Relaxed structures: RuCo3

Biaxial strain was applied to RuCo3 in the (0001) plane. Positive strain is tensile. Indices refer to the conventional cell of the ordered crystal (R-3m). On the cubic axes of the simpler crystal in which Co and Ru aren't told apart, (0001) is of the type {111}. The atoms and the rest of the lattice relaxed, so that the only stress is the imposed one.

RuCo3 (R-3m), -1% biaxial strain in the (0001) plane, spin-polarized, relaxed in PBEsol (VASP):
{"group": "R-3m", "cell": {"a": 2.51, "c": 24.36}, "sites": [["Co", "3b", 0, 0, 0.5], ["Co", "6c", 0, 0, 0.247], ["Ru", "3a", 0, 0, 0]]}

RuCo3 (R-3m), -2% biaxial strain in the (0001) plane, spin-polarized, relaxed in PBEsol (VASP):
{"group": "R-3m", "cell": {"a": 2.484, "c": 24.497}, "sites": [["Co", "3b", 0, 0, 0.5], ["Co", "6c", 0, 0, 0.247], ["Ru", "3a", 0, 0, 0]]}

RuCo3 (R-3m), -3% biaxial strain in the (0001) plane, spin-polarized, relaxed in PBEsol (VASP):
{"group": "R-3m", "cell": {"a": 2.459, "c": 24.632}, "sites": [["Co", "3b", 0, 0, 0.5], ["Co", "6c", 0, 0, 0.247], ["Ru", "3a", 0, 0, 0]]}

RuCo3 (R-3m), -3% biaxial strain in the (0001) plane, other dimensions held, spin-polarized, relaxed in PBEsol (VASP):
{"group": "R-3m", "cell": {"a": 2.459, "c": 24.225}, "sites": [["Co", "3b", 0, 0, 0.5], ["Co", "6c", 0, 0, 0.2469], ["Ru", "3a", 0, 0, 0]]}
